Computed properties of YIn2N3 (Immm)

This crystal was built from YSc2N3 (Immm; itself made from ScN by substitution) by replacing Sc by In.

Structure relaxed by PBE in the program VASP. Also run on that structure: G0W0@PBEsol (VASP) and SCAN (GPAW). Relaxed separately: the machine-learned potential MACE-MPA-0.

Computing times, on virtual CPUs of a shared server
Method | k-points | One run
PBE (VASP) | 7×7×7 | not given
SCAN (GPAW) | 7×7×7 | 20 min on 4 CPUs
G0W0@PBEsol (VASP) | 3×3×3 | not given
MACE-MPA-0 | n/a | under 1 s on 1 CPU
One run is the wall time to compute the 6-atom cell from scratch, at fixed geometry with those k-points, plus any analysis of its bands, orbitals and charges, which differs between methods.

The G0W0@PBEsol k-mesh misses a band edge, which was reached by a step of 0.21 eV along the PBE bands.

The crystal is orthorhombic (Immm). Its primitive cell in POSCAR format:
YIn2N3
1.0
-3.384 0 0
0 4.8574 0
1.692 -2.4287 -4.9799
N In Y
3 2 1
Direct
0.6705 0.1705 0.3409
0 0.5 0
0.3295 0.8295 0.6591
0.6682 0.6682 0.3365
0.3318 0.3318 0.6635
0 0 0

Y has 6 N at 2.40 to 2.43 Å; In has 6 N at 2.33 to 2.43 Å.

Property | Method and value
Band gap (eV) | PBE gives 0.29, G0W0@PBEsol gives 0.67, SCAN gives 0.60
Formation energy (eV/atom) | PBE gives −0.376, MACE-MPA-0 gives −0.429
Volume per atom (Å³) | PBE gives 13.64, MACE-MPA-0 gives 13.64
Bulk modulus (GPa) | MACE-MPA-0 gives 153

At 0 K, MACE-MPA-0 finds no imaginary vibration in a supercell of 24 atoms.